Pb3Mo2O7 (I4/mmm)

This crystal was derived from Sr3Zr2O7 (I4/mmm) by replacing Sr by Pb, then replacing Zr by Mo.

Method
Our DFT code relaxed the cell in r2SCAN, with our DFT code's soft PAW datasets, plane waves to 500 eV, Gaussian smearing of 0.1 eV. A copy was also relaxed with PBEsol (our DFT code) and the machine-learned potential MACE-MPA-0.

Computing times, on virtual CPUs of a shared Intel Xeon (Granite Rapids) server
Method | k-points | One run
r2SCAN (our DFT code) | 8×8×8 | 2.6 min on 1 CPU
r2SCAN (VASP) | 8×8×8 | not given
PBEsol (our DFT code) | 8×8×8 | 87 s on 1 CPU
LAK (VASP) | 8×8×8 | not given
HSE03 (our DFT code) | 4×4×4 | 2.9 min on 2 CPUs
MACE-MPA-0 | n/a | under 1 s on 1 CPU
One run is the wall time to compute the 12-atom cell from scratch, at fixed geometry with those k-points, plus any analysis of its bands, orbitals and charges, which differs between methods.

A machine-learned potential finds that this structure, once disturbed, distorts and gains at least 39 meV per atom. The density of states is a broadened average over interpolated bands, and can be 20% or more from the value at the Fermi level itself.

Structure
{"space_group": "I4/mmm (No. 139)", "abc_angstrom": [3.982, 3.982, 20.84], "angles": [90, 90, 90], "sites": [["O", "8g", 0, 0.5, 0.0946], ["O", "4e", 0, 0, 0.1924], ["O", "2a", 0, 0, 0], ["Pb", "2b", 0, 0, 0.5], ["Pb", "4e", 0, 0, 0.3091], ["Mo", "4e", 0, 0, 0.0944]]}

Properties
Method | Formation energy (eV/atom) | Volume per atom (Å³) | Density of states within 0.4 eV of E_F (states/eV per atom) | Highest phonon at Γ (cm⁻¹)
r2SCAN | −1.556 | 13.77 | 0.42 | n/a
PBEsol | −1.489 | 13.57 | 0.42 | 622
MACE-MPA-0 | n/a | 14.72 | n/a | 507

It has no band gap in r2SCAN, and the states at the Fermi level are mainly Mo d.

Stability
At 0 K, PBEsol finds it unstable, with imaginary vibration at the zone centre (down to 48i cm⁻¹).